Relaxed structures: Sr2HfTiO6

A uniaxial stress strained Sr2HfTiO6 along [001]. Positive strain is tensile. The atoms and the rest of the lattice relaxed, so that the only stress is the imposed one.

Sr2HfTiO6 (P4/mmm), -1.2% uniaxial strain along [001], relaxed in PBEsol (VASP):
{"group": "P4/mmm", "cell": {"a": 5.654, "c": 3.97}, "sites": [["Hf", "1b", 0, 0, 0.5], ["O", "1a", 0, 0, 0], ["O", "1c", 0.5, 0.5, 0], ["O", "4k", 0.2566, 0.2566, 0.5], ["Sr", "2f", 0, 0.5, 0], ["Ti", "1d", 0.5, 0.5, 0.5]]}

Sr2HfTiO6 (P4/mmm), +1.2% uniaxial strain along [001], relaxed in PBEsol (VASP):
{"group": "P4/mmm", "cell": {"a": 5.627, "c": 4.067}, "sites": [["Hf", "1b", 0, 0, 0.5], ["O", "1a", 0, 0, 0], ["O", "1c", 0.5, 0.5, 0], ["O", "4k", 0.2567, 0.2567, 0.5], ["Sr", "2f", 0, 0.5, 0], ["Ti", "1d", 0.5, 0.5, 0.5]]}

Sr2HfTiO6 (P4/mmm), +2.4% uniaxial strain along [001], relaxed in PBEsol (VASP):
{"group": "P4/mmm", "cell": {"a": 5.615, "c": 4.115}, "sites": [["Hf", "1b", 0, 0, 0.5], ["O", "1a", 0, 0, 0], ["O", "1c", 0.5, 0.5, 0], ["O", "4k", 0.2568, 0.2568, 0.5], ["Sr", "2f", 0, 0.5, 0], ["Ti", "1d", 0.5, 0.5, 0.5]]}

Sr2HfTiO6 (P4/mmm), +2.4% uniaxial strain along [001], other dimensions held, relaxed in PBEsol (VASP):
{"group": "P4/mmm", "cell": {"a": 5.64, "c": 4.115}, "sites": [["Hf", "1b", 0, 0, 0.5], ["O", "1a", 0, 0, 0], ["O", "1c", 0.5, 0.5, 0], ["O", "4k", 0.2567, 0.2567, 0.5], ["Sr", "2f", 0, 0.5, 0], ["Ti", "1d", 0.5, 0.5, 0.5]]}
